Computed properties of Sn2HgBi2 (P4/mbm)

The starting structure is a calculated one from the Alexandria database (agm003020208).

Our DFT code relaxed the cell in r2SCAN, with our DFT code's soft PAW datasets, plane waves to 500 eV, Gaussian smearing of 0.1 eV. A copy was also relaxed with PBEsol (our DFT code) and the machine-learned potential PET-OMat-S.

Computing times, on virtual CPUs of a shared AMD EPYC server
Method | k-points | One run
r2SCAN (our DFT code) | 4×4×8 | 83 s on 1 CPU
r2SCAN (GPAW) | 4×4×8 | not given
PBEsol (our DFT code) | 4×4×8 | 46 s on 1 CPU
OFR2 (VASP) | 4×4×8 | not given
r2SCAN+SOC (our DFT code) | 4×4×8 | 83 s on 2 CPUs
HSE06 (our DFT code) | 4×4×8 | 51 s on 8 CPUs
HISS+SOC (our DFT code) | 4×4×8 | 3.9 min on 16 CPUs
PET-OMat-S | n/a | under 1 s on 1 CPU
One run is the wall time to compute the 10-atom cell from scratch, at fixed geometry with those k-points, plus any analysis of its bands, orbitals and charges, which differs between methods.

The density of states is a broadened average over interpolated bands, and can be 20% or more from the value at the Fermi level itself.

Formation energy (eV/atom): r2SCAN gives 0.173, PBEsol gives 0.064, PET-OMat-S gives 0.097
Volume per atom (Å³): r2SCAN gives 30.68, PBEsol gives 29.24, PET-OMat-S gives 32.20
Density of states at E_F (states/eV per atom): r2SCAN gives 0.44, PBEsol gives 0.48
Highest phonon at Γ (cm⁻¹): PBEsol gives 111, PET-OMat-S gives 106

It has no band gap in r2SCAN, and the states at the Fermi level are mainly Bi p and Sn p. It has none in HSE06 or HISS+SOC either.

At 0 K, PBEsol finds a vibration that is very soft or unstable. In r2SCAN it is unstable against its elements.

data_Sn2HgBi2
_symmetry_space_group_name_H-M 'P4/mbm'
_symmetry_Int_Tables_number 127
_cell_length_a 8.774
_cell_length_b 8.774
_cell_length_c 3.986
_cell_angle_alpha 90
_cell_angle_beta 90
_cell_angle_gamma 90
loop_
_atom_site_label
_atom_site_fract_x
_atom_site_fract_y
_atom_site_fract_z
Sn1 0.3579 0.1421 0
Hg1 0 0 0
Bi1 0.1458 0.3542 0.5